Relaxed structures: EuTiO3

The atoms and the lattice relaxed at zero pressure.

EuTiO3 (I4/mcm), spin-polarized, relaxed in PBE+U (VASP):
{"group": "I4/mcm", "cell": {"a": 5.547, "c": 7.921}, "sites": [["Eu", "4b", 0, 0.5, 0.25], ["O", "4a", 0, 0, 0.25], ["O", "8h", 0.2177, 0.2823, 0], ["Ti", "4c", 0, 0, 0]]}
